Relaxed structures: IrNi2InB

In IrNi2InB, every In atom was replaced by Mg, Zn or Ga. Each began in the structure of IrNi2InB, and the atoms and the lattice relaxed within its symmetry.

IrNi2InB (P4/mmm), relaxed in PBEsol (our DFT code):
{"group": "P4/mmm", "cell": {"a": 3.929, "c": 4.044}, "sites": [["B", "1b", 0, 0, 0.5], ["In", "1c", 0.5, 0.5, 0], ["Ir", "1a", 0, 0, 0], ["Ni", "2e", 0, 0.5, 0.5]]}

IrNi2InB (P4/mmm), relaxed in optB86b-vdW (VASP):
{"group": "P4/mmm", "cell": {"a": 3.958, "c": 4.078}, "sites": [["B", "1b", 0, 0, 0.5], ["In", "1c", 0.5, 0.5, 0], ["Ir", "1a", 0, 0, 0], ["Ni", "2e", 0, 0.5, 0.5]]}

IrNi2InB (P4/mmm), relaxed in OFR2 (VASP):
{"group": "P4/mmm", "cell": {"a": 3.933, "c": 4.061}, "sites": [["B", "1b", 0, 0, 0.5], ["In", "1c", 0.5, 0.5, 0], ["Ir", "1a", 0, 0, 0], ["Ni", "2e", 0, 0.5, 0.5]]}

IrNi2InB (P4/mmm), relaxed in HSE06 (our DFT code):
{"group": "P4/mmm", "cell": {"a": 3.952, "c": 4.017}, "sites": [["B", "1b", 0, 0, 0.5], ["In", "1c", 0.5, 0.5, 0], ["Ir", "1a", 0, 0, 0], ["Ni", "2e", 0, 0.5, 0.5]]}

IrNi2InB (P4/mmm), relaxed in HSEsol (our DFT code):
{"group": "P4/mmm", "cell": {"a": 3.915, "c": 3.994}, "sites": [["B", "1b", 0, 0, 0.5], ["In", "1c", 0.5, 0.5, 0], ["Ir", "1a", 0, 0, 0], ["Ni", "2e", 0, 0.5, 0.5]]}

IrNi2MgB (P4/mmm), relaxed in PBEsol (our DFT code):
{"group": "P4/mmm", "cell": {"a": 3.857, "c": 4.018}, "sites": [["B", "1b", 0, 0, 0.5], ["Ir", "1a", 0, 0, 0], ["Mg", "1c", 0.5, 0.5, 0], ["Ni", "2e", 0, 0.5, 0.5]]}

IrNi2MgB (P4/mmm), relaxed in optB86b-vdW (VASP):
{"group": "P4/mmm", "cell": {"a": 3.88, "c": 4.051}, "sites": [["B", "1b", 0, 0, 0.5], ["Ir", "1a", 0, 0, 0], ["Mg", "1c", 0.5, 0.5, 0], ["Ni", "2e", 0, 0.5, 0.5]]}

IrNi2MgB (P4/mmm), relaxed in OFR2 (VASP):
{"group": "P4/mmm", "cell": {"a": 3.855, "c": 4.033}, "sites": [["B", "1b", 0, 0, 0.5], ["Ir", "1a", 0, 0, 0], ["Mg", "1c", 0.5, 0.5, 0], ["Ni", "2e", 0, 0.5, 0.5]]}

IrNi2MgB (P4/mmm), relaxed in HSE06 (our DFT code):
{"group": "P4/mmm", "cell": {"a": 3.878, "c": 3.989}, "sites": [["B", "1b", 0, 0, 0.5], ["Ir", "1a", 0, 0, 0], ["Mg", "1c", 0.5, 0.5, 0], ["Ni", "2e", 0, 0.5, 0.5]]}

IrNi2MgB (P4/mmm), relaxed in HSEsol (our DFT code):
{"group": "P4/mmm", "cell": {"a": 3.843, "c": 3.969}, "sites": [["B", "1b", 0, 0, 0.5], ["Ir", "1a", 0, 0, 0], ["Mg", "1c", 0.5, 0.5, 0], ["Ni", "2e", 0, 0.5, 0.5]]}

IrNi2ZnB (P4/mmm), relaxed in PBEsol (our DFT code):
{"group": "P4/mmm", "cell": {"a": 3.8, "c": 3.996}, "sites": [["B", "1b", 0, 0, 0.5], ["Ir", "1a", 0, 0, 0], ["Ni", "2e", 0, 0.5, 0.5], ["Zn", "1c", 0.5, 0.5, 0]]}

IrNi2ZnB (P4/mmm), relaxed in optB86b-vdW (VASP):
{"group": "P4/mmm", "cell": {"a": 3.831, "c": 4.033}, "sites": [["B", "1b", 0, 0, 0.5], ["Ir", "1a", 0, 0, 0], ["Ni", "2e", 0, 0.5, 0.5], ["Zn", "1c", 0.5, 0.5, 0]]}

IrNi2ZnB (P4/mmm), relaxed in OFR2 (VASP):
{"group": "P4/mmm", "cell": {"a": 3.804, "c": 4.013}, "sites": [["B", "1b", 0, 0, 0.5], ["Ir", "1a", 0, 0, 0], ["Ni", "2e", 0, 0.5, 0.5], ["Zn", "1c", 0.5, 0.5, 0]]}

IrNi2ZnB (P4/mmm), relaxed in HSE06 (our DFT code):
{"group": "P4/mmm", "cell": {"a": 3.83, "c": 3.973}, "sites": [["B", "1b", 0, 0, 0.5], ["Ir", "1a", 0, 0, 0], ["Ni", "2e", 0, 0.5, 0.5], ["Zn", "1c", 0.5, 0.5, 0]]}

IrNi2ZnB (P4/mmm), relaxed in HSEsol (our DFT code):
{"group": "P4/mmm", "cell": {"a": 3.791, "c": 3.951}, "sites": [["B", "1b", 0, 0, 0.5], ["Ir", "1a", 0, 0, 0], ["Ni", "2e", 0, 0.5, 0.5], ["Zn", "1c", 0.5, 0.5, 0]]}

IrNi2GaB (P4/mmm), unstable to distortion according to a learned potential, relaxed in PBEsol (our DFT code):
{"group": "P4/mmm", "cell": {"a": 3.81, "c": 4.018}, "sites": [["B", "1b", 0, 0, 0.5], ["Ga", "1c", 0.5, 0.5, 0], ["Ir", "1a", 0, 0, 0], ["Ni", "2e", 0, 0.5, 0.5]]}

IrNi2GaB (P4/mmm), unstable to distortion according to a learned potential, relaxed in optB86b-vdW (VASP):
{"group": "P4/mmm", "cell": {"a": 3.837, "c": 4.054}, "sites": [["B", "1b", 0, 0, 0.5], ["Ga", "1c", 0.5, 0.5, 0], ["Ir", "1a", 0, 0, 0], ["Ni", "2e", 0, 0.5, 0.5]]}

IrNi2GaB (P4/mmm), unstable to distortion according to a learned potential, relaxed in OFR2 (VASP):
{"group": "P4/mmm", "cell": {"a": 3.812, "c": 4.033}, "sites": [["B", "1b", 0, 0, 0.5], ["Ga", "1c", 0.5, 0.5, 0], ["Ir", "1a", 0, 0, 0], ["Ni", "2e", 0, 0.5, 0.5]]}

IrNi2GaB (P4/mmm), unstable to distortion according to a learned potential, relaxed in HSE06 (our DFT code):
{"group": "P4/mmm", "cell": {"a": 3.827, "c": 3.996}, "sites": [["B", "1b", 0, 0, 0.5], ["Ga", "1c", 0.5, 0.5, 0], ["Ir", "1a", 0, 0, 0], ["Ni", "2e", 0, 0.5, 0.5]]}

IrNi2GaB (P4/mmm), unstable to distortion according to a learned potential, relaxed in HSEsol (our DFT code):
{"group": "P4/mmm", "cell": {"a": 3.792, "c": 3.974}, "sites": [["B", "1b", 0, 0, 0.5], ["Ga", "1c", 0.5, 0.5, 0], ["Ir", "1a", 0, 0, 0], ["Ni", "2e", 0, 0.5, 0.5]]}

IrNi2MgB (P4/mmm), held on the lattice of IrNi2InB, spin-polarized, relaxed in r2SCAN (our DFT code):
{"group": "P4/mmm", "cell": {"a": 3.946, "c": 4.052}, "sites": [["B", "1b", 0, 0, 0.5], ["Ir", "1a", 0, 0, 0], ["Mg", "1c", 0.5, 0.5, 0], ["Ni", "2e", 0, 0.5, 0.5]]}

IrNi2MgB (P4/mmm), held on the lattice of IrNi2InB, spin-polarized, relaxed in PBEsol (our DFT code):
{"group": "P4/mmm", "cell": {"a": 3.929, "c": 4.044}, "sites": [["B", "1b", 0, 0, 0.5], ["Ir", "1a", 0, 0, 0], ["Mg", "1c", 0.5, 0.5, 0], ["Ni", "2e", 0, 0.5, 0.5]]}

IrNi2MgB (P4/mmm), held on the lattice of IrNi2InB, spin-polarized, relaxed in optB86b-vdW (VASP):
{"group": "P4/mmm", "cell": {"a": 3.958, "c": 4.078}, "sites": [["B", "1b", 0, 0, 0.5], ["Ir", "1a", 0, 0, 0], ["Mg", "1c", 0.5, 0.5, 0], ["Ni", "2e", 0, 0.5, 0.5]]}

IrNi2MgB (P4/mmm), held on the lattice of IrNi2InB, spin-polarized, relaxed in OFR2 (VASP):
{"group": "P4/mmm", "cell": {"a": 3.933, "c": 4.061}, "sites": [["B", "1b", 0, 0, 0.5], ["Ir", "1a", 0, 0, 0], ["Mg", "1c", 0.5, 0.5, 0], ["Ni", "2e", 0, 0.5, 0.5]]}

IrNi2MgB (P4/mmm), held on the lattice of IrNi2InB, spin-polarized, relaxed in HSE06 (our DFT code):
{"group": "P4/mmm", "cell": {"a": 3.952, "c": 4.018}, "sites": [["B", "1b", 0, 0, 0.5], ["Ir", "1a", 0, 0, 0], ["Mg", "1c", 0.5, 0.5, 0], ["Ni", "2e", 0, 0.5, 0.5]]}
